Relaxed structures: In2HfCl2Br4

Films of In2HfCl2Br4 with (001) faces were cut to different thicknesses. Each has the bulk's composition, and bare surfaces. Indices refer to the conventional cell of the ordered crystal (C2/m). The in-plane lattice was held at the bulk's, and all atoms relaxed.

The (001) surface of In2HfCl2Br4 (C2/m), 6.0 Å film, relaxed in HSE06:
9
Lattice="7.4394 -0.0387 0 -3.5456 6.5403 0 0 0 16.7329" pbc="T T F"
Cl 2.02 3.207 6.523
In 6.967 0.244 7.099
Br 3.633 0.074 7.164
Br 5.544 3.264 7.164
Hf 3.349 2.411 8.366
Br 1.154 1.558 9.569
In -0.269 4.578 9.634
Br 3.065 4.749 9.569
Cl 4.678 1.615 10.21

The (001) surface of In2HfCl2Br4 (C2/m), 6.0 Å film, relaxed in PBEsol:
9
Lattice="7.1254 -0.0001 0 -3.3634 6.2817 0 0 0 16.7329" pbc="T T F"
Cl 1.876 3.144 6.552
Br 3.486 0.037 7.139
In 6.737 0.233 7.125
Br 5.375 3.191 7.139
Hf 3.22 2.339 8.366
Br 1.064 1.487 9.594
In -0.297 4.445 9.608
Br 2.953 4.641 9.594
Cl 4.564 1.534 10.181

The (001) surface of In2HfCl2Br4 (C2/m), 6.0 Å film, relaxed in r2SCAN:
9
Lattice="7.2639 0.0053 0 -3.4239 6.4064 0 0 0 16.7329" pbc="T T F"
Cl 1.953 3.186 6.526
In 6.875 0.238 7.083
Br 3.563 0.056 7.161
Br 5.472 3.245 7.161
Hf 3.284 2.389 8.366
Br 1.096 1.533 9.572
Br 3.006 4.722 9.572
In -0.306 4.539 9.65
Cl 4.615 1.592 10.207

The (001) surface of In2HfCl2Br4 (C2/m), 17.9 Å film, relaxed in HSE06:
27
Lattice="7.4394 -0.0387 0 -3.5456 6.5403 0 0 0 28.6494" pbc="T T F"
Cl 1.951 3.249 6.257
In 6.842 0.319 6.875
Br 3.563 0.115 6.987
Br 5.475 3.306 6.987
Hf 3.255 2.467 8.102
Br 1.071 1.626 9.343
Br 2.966 4.79 9.343
In -0.419 4.668 9.682
Cl 4.557 1.688 10.023
Cl -2.063 5.652 12.447
In 2.926 2.665 12.814
Br -0.452 2.536 13.136
Br 1.445 5.703 13.136
Hf -0.742 4.861 14.325
Br 2.514 0.646 15.514
Br 4.511 3.98 15.514
In 6.576 0.478 15.835
Cl 0.58 4.07 16.202
Cl 4.945 1.455 18.627
In -1.064 5.054 18.967
Br 0.992 1.555 19.306
Br 2.991 4.893 19.306
Hf 6.247 0.676 20.548
Br -1.501 3.067 21.663
Br 0.482 6.377 21.663
In 2.66 2.824 21.775
Cl -3.434 6.473 22.392

The (001) surface of In2HfCl2Br4 (C2/m), 17.9 Å film, relaxed in PBEsol:
27
Lattice="7.1254 -0.0001 0 -3.3634 6.2817 0 0 0 28.6494" pbc="T T F"
Cl 1.723 3.236 6.479
Br 3.334 0.113 7.148
In 6.544 0.348 7.114
Br 5.236 3.289 7.148
Hf 3.057 2.437 8.276
Br 0.926 1.59 9.569
Br 2.797 4.714 9.569
In -0.501 4.567 9.859
Cl 4.393 1.637 10.16
Cl -2.057 5.5 12.508
In 2.859 2.555 12.839
Br -0.437 2.394 13.097
Br 1.446 5.537 13.097
Hf -0.686 4.678 14.325
Br 2.428 0.681 15.552
Br 4.308 3.819 15.552
In 6.257 0.52 15.811
Cl 0.685 3.857 16.141
Cl 4.724 1.438 18.489
In -0.871 4.789 18.79
Br 1.065 1.484 19.081
Br 2.956 4.642 19.081
Hf 6.06 0.638 20.374
In 2.573 2.726 21.535
Br -1.343 2.961 21.501
Br 0.517 6.068 21.501
Cl -3.095 6.121 22.171

The (001) surface of In2HfCl2Br4 (C2/m), 17.9 Å film, relaxed in r2SCAN:
27
Lattice="7.2639 0.0053 0 -3.4239 6.4064 0 0 0 28.6494" pbc="T T F"
Cl 1.839 3.255 6.374
In 6.729 0.326 6.975
Br 3.464 0.114 7.053
Br 5.374 3.304 7.053
Hf 3.176 2.454 8.183
Br 1.016 1.598 9.46
Br 2.911 4.761 9.46
In -0.459 4.631 9.788
Cl 4.508 1.656 10.083
Cl -2.082 5.603 12.51
In 2.928 2.602 12.822
Br -0.452 2.475 13.082
Br 1.444 5.642 13.082
Hf -0.696 4.772 14.325
Br 2.485 0.663 15.568
Br 4.428 3.908 15.568
In 6.368 0.542 15.828
Cl 0.691 3.942 16.139
Cl 4.788 1.488 18.567
In -0.932 4.914 18.861
Br 1.016 1.54 19.189
Br 2.962 4.789 19.189
Hf 6.121 0.69 20.467
Br -1.431 3.024 21.597
Br 0.498 6.246 21.597
In 2.567 2.818 21.674
Cl -3.23 6.29 22.276
